Relaxed structures from a DFT study of Si on O's site in Nb2O5 (C2/c)

They can include metastable forms and reference structures, such as a clean host or a free molecule. Learned potentials proposed many of the starting structures, and made any amorphous part.

A periodic cell (Nb20O49Si, charge +3, net moment 1 μB), relaxed in DD-RSH-CAM:
70
Lattice="6.3972 -7.3394 0.0298 -7.8231 -2.4465 5.3619 -4.9713 -7.3394 -5.4214" pbc="T T T"
Nb -3.433 -11.027 -4.088
O -5.344 -6.835 -4.121
Nb -3.581 -6.193 -4.086
Nb -0.73 -13.496 -4.047
O -1.736 -15.035 -3.362
O -1.735 -10.104 -3.433
O 2.062 -12.031 -2.986
O -4.193 -9.502 -2.875
O -0.736 -12.462 -2.612
O -0.797 -7.588 -2.607
O -7.056 -10.012 -2.5
Nb 1.635 -10.432 -2.376
O 3.14 -9.405 -2.074
O -3.263 -6.965 -2.064
O -3.246 -11.938 -2.032
Nb -4.25 -13.486 -1.356
O 0.114 -10.223 -1.354
Nb -7.81 -8.511 -1.354
Nb -4.252 -8.493 -1.429
O -6.047 -7.852 -1.381
Nb -1.451 -6.091 -1.405
O -6.024 -12.832 -1.333
Nb -1.619 -11.021 -1.333
O 0.338 -5.539 -1.306
Nb 2.128 -6.233 -1.219
O -2.464 -14.353 -0.672
O -8.832 -11.921 -0.712
O -2.535 -9.457 -0.67
O 3.958 -7.072 -0.666
O -2.553 -4.705 -0.446
O -4.906 -14.984 -0.163
O -5.004 -10.003 -0.243
O 1.481 -2.758 -0.158
O 1.514 -7.733 -0.098
O -1.458 -7.147 0.042
Si -4.155 -4.435 -0.01
O -7.853 -14.452 0.075
O -1.484 -11.962 0.148
O -7.821 -9.547 0.11
O -1.502 -2.275 0.15
O -10.33 -10.154 0.633
O -4.003 -7.623 0.631
O -3.973 -12.514 0.664
O 2.47 -5.271 0.673
O -3.986 -2.993 0.822
Nb -8.629 -10.976 1.26
Nb -4.772 -10.827 1.271
Nb -2.066 -8.536 1.281
O -6.808 -6.776 1.271
Nb -8.645 -6.131 1.307
O -0.317 -9.226 1.407
O -0.235 -4.381 1.435
O -6.681 -11.719 1.492
Nb 1.477 -8.638 1.474
Nb -1.962 -3.724 1.516
Nb -5.045 -6.413 1.603
O -3.137 -10.084 1.954
O -9.597 -7.644 2.023
O -3.078 -5.19 2.077
O -5.639 -9.474 2.546
O -5.642 -4.667 2.538
O 0.754 -7.125 2.58
O -2.2 -7.579 2.756
O -8.622 -5.16 2.787
O -4.681 -7.033 3.401
O -4.633 -2.146 3.377
Nb -2.839 -6.093 4.045
Nb -5.646 -3.688 4.004
Nb -2.842 -11.043 4.093
O -7.465 -3.093 4.052

A periodic cell (Nb20O49Si, charge +2), relaxed in DD-RSH-CAM:
70
Lattice="6.3972 -7.3394 0.0298 -7.8231 -2.4465 5.3619 -4.9713 -7.3394 -5.4214" pbc="T T T"
Nb -3.548 -11.036 -4.089
Nb -3.549 -6.055 -4.058
Nb -0.733 -13.483 -4.012
O -5.323 -6.715 -4.038
O -1.729 -14.988 -3.382
O -1.761 -10.103 -3.44
O 2.153 -11.843 -2.864
O -4.208 -9.492 -2.832
O -7.184 -10.009 -2.653
O -0.76 -12.469 -2.553
O -0.868 -7.607 -2.599
O -3.276 -11.895 -2.058
O 3.259 -9.35 -2.068
O -3.533 -6.802 -1.742
Nb 1.931 -10.648 -1.502
Nb -4.23 -13.443 -1.39
Nb -1.558 -11.007 -1.375
O 0.156 -10.199 -1.397
Nb -7.856 -8.523 -1.395
Nb -1.185 -6.159 -1.421
O -6.018 -12.797 -1.345
Nb -4.32 -8.687 -1.272
O -6.081 -7.93 -1.339
O 0.475 -5.421 -1.307
Nb 2.259 -6.221 -1.233
O -2.483 -14.351 -0.692
O -8.839 -11.89 -0.68
O -2.52 -9.465 -0.703
O 4.005 -7.008 -0.631
Si -3.968 -5.602 -0.648
O -2.492 -4.786 -0.62
O -5.016 -10.106 -0.163
O -4.953 -14.922 -0.147
O 1.49 -7.645 -0.127
O 1.455 -2.698 -0.122
O -1.515 -2.242 0.038
O -7.857 -14.4 0.09
O -1.501 -11.958 0.113
O -7.903 -9.545 0.061
O -1.413 -7.127 0.058
O -4.043 -2.837 0.546
O -3.945 -12.553 0.684
O -10.389 -10.071 0.651
O 2.458 -5.213 0.708
O -3.944 -7.8 0.759
Nb -8.563 -11.093 1.238
O -6.746 -6.712 1.21
O -0.342 -9.206 1.323
Nb -2.216 -8.529 1.32
Nb -8.6 -6.124 1.29
O -0.383 -4.279 1.344
Nb -2.182 -3.682 1.326
O -6.753 -11.624 1.424
Nb -4.918 -11.032 1.378
Nb 1.398 -8.656 1.393
Nb -5.028 -6.21 1.648
O -3.141 -10.126 1.999
O -9.554 -7.666 2.044
O -3.182 -5.178 2.027
O -5.62 -9.498 2.571
O 0.743 -7.086 2.573
O -5.662 -4.636 2.6
O -2.137 -7.565 2.807
O -8.524 -5.16 2.761
O -4.681 -2.119 3.319
O -4.589 -7.061 3.363
Nb -2.821 -10.987 3.999
Nb -2.813 -6.096 4.045
O -1.037 -10.342 4.052
Nb -5.665 -3.603 4.092

A periodic cell (Nb20O49Si, charge +3, net moment 1 μB), relaxed in DD-RSH-CAM:
70
Lattice="6.3972 -7.3394 0.0298 -7.8231 -2.4465 5.3619 -4.9713 -7.3394 -5.4214" pbc="T T T"
Nb -0.676 -13.428 -4.13
Nb -3.506 -11.035 -4.108
O -5.3 -6.749 -4.119
Nb -3.503 -6.168 -4.046
O -1.723 -10.131 -3.462
O -1.717 -15.017 -3.429
O -4.179 -9.571 -2.866
O 2.167 -11.997 -2.784
O -0.715 -12.493 -2.637
O -7.189 -10.037 -2.646
O -0.743 -7.633 -2.617
O 3.151 -9.445 -2.087
O -3.208 -7.034 -2.083
O -3.254 -11.993 -2.044
O -6.029 -12.825 -1.395
Nb -1.497 -11.019 -1.445
Nb 2.366 -10.974 -1.379
Nb -4.212 -8.563 -1.407
Nb -7.793 -8.53 -1.368
O -5.996 -7.926 -1.393
Nb -1.399 -6.187 -1.411
O 0.366 -5.527 -1.353
Nb -4.244 -13.433 -1.334
Nb 2.171 -6.114 -1.327
O 0.482 -10.703 -0.942
O -8.846 -11.897 -0.774
O -2.383 -14.321 -0.714
O -2.423 -9.509 -0.725
O 3.966 -7.018 -0.712
O -2.557 -4.668 -0.65
O -4.917 -10.053 -0.176
O 1.474 -2.743 -0.17
O -4.866 -14.907 -0.091
O 1.509 -7.638 -0.141
O -7.864 -14.426 0.002
O -7.837 -9.541 0.076
O -1.378 -7.188 0.061
O -1.704 -2.246 0.059
O -1.116 -11.825 0.375
O -3.842 -12.518 0.604
O -10.348 -10.131 0.592
O -3.879 -7.703 0.558
O 2.461 -5.237 0.66
Si 0.415 -11.119 0.806
O -4.299 -2.967 0.778
O -6.725 -11.668 1.331
Nb -8.516 -11.078 1.265
Nb -4.934 -10.998 1.302
O -0.245 -9.53 1.283
Nb -2.107 -8.652 1.271
O -6.73 -6.772 1.261
Nb -8.567 -6.125 1.3
O -0.369 -4.309 1.33
Nb 1.541 -8.407 1.448
Nb -4.941 -6.367 1.432
Nb -2.141 -3.749 1.357
O -3.131 -10.123 1.984
O -9.521 -7.648 1.999
O -3.183 -5.251 1.996
O -5.782 -4.429 2.375
O -5.595 -9.494 2.526
O 0.65 -7.155 2.569
O -2.179 -7.625 2.702
O -8.595 -5.169 2.793
O -4.709 -6.928 3.36
O -4.669 -2.103 3.416
Nb -2.848 -10.985 4.018
Nb -2.862 -6.069 3.959
Nb -5.632 -3.587 4.075
O -7.461 -3.054 4.083

A periodic cell (Nb20O49Si, charge +4), relaxed in r2SCAN:
70
Lattice="6.3972 -7.3394 0.0298 -7.8231 -2.4465 5.3619 -4.9713 -7.3394 -5.4214" pbc="T T T"
Nb -0.644 -13.435 -4.128
Nb -3.553 -11.055 -4.146
O -5.308 -6.946 -4.133
Nb -3.541 -6.236 -4.043
O -1.693 -15.051 -3.442
O -1.683 -10.193 -3.388
O -4.217 -9.549 -2.971
O 2.091 -12.031 -2.853
O -7.128 -10.054 -2.55
O -0.658 -12.564 -2.532
O -0.674 -7.657 -2.508
O 3.158 -9.416 -2.067
O -3.191 -7.009 -2.065
O -3.214 -11.952 -2.022
Nb -1.55 -11.055 -1.476
O -6.024 -12.668 -1.379
Nb 2.307 -10.97 -1.411
Nb -4.229 -8.567 -1.429
O -5.975 -7.779 -1.388
Nb -1.384 -6.158 -1.362
Nb 2.148 -6.092 -1.355
O 0.363 -5.362 -1.368
Nb -4.293 -13.484 -1.325
Nb -7.762 -8.519 -1.34
O 0.406 -10.595 -0.993
O -2.4 -14.294 -0.724
O -8.838 -11.856 -0.749
O -2.389 -9.481 -0.732
O 3.963 -6.967 -0.735
O -2.585 -4.649 -0.65
O -4.951 -10.084 -0.275
O 1.455 -7.669 -0.255
O 1.429 -2.76 -0.265
O -4.936 -14.956 -0.17
O -7.798 -14.388 0.099
O -1.649 -2.211 0.139
O -7.773 -9.508 0.187
O -1.319 -7.144 0.175
O -1.15 -11.822 0.338
O -3.848 -12.555 0.622
O -10.323 -10.187 0.632
O -3.86 -7.733 0.578
O 2.464 -5.276 0.677
Si 0.375 -11.101 0.779
O -4.293 -2.967 0.761
O -6.731 -6.842 1.193
Nb -8.483 -11.075 1.299
Nb -4.952 -11.009 1.285
O -0.243 -9.567 1.311
Nb -2.08 -8.641 1.316
Nb -8.586 -6.177 1.321
O -0.378 -4.449 1.315
O -6.714 -11.811 1.358
Nb 1.559 -8.397 1.406
Nb -4.939 -6.36 1.405
Nb -2.139 -3.738 1.364
O -3.131 -10.153 1.975
O -9.545 -7.701 1.99
O -3.206 -5.266 1.976
O -5.786 -4.479 2.318
O -5.638 -9.455 2.422
O 0.586 -7.11 2.493
O -2.151 -7.625 2.82
O -8.54 -5.18 2.851
O -4.719 -6.88 3.351
O -4.641 -2.059 3.411
Nb -2.822 -10.965 4.024
Nb -2.839 -6.036 3.983
Nb -5.637 -3.574 4.046
O -1.039 -10.246 4.082
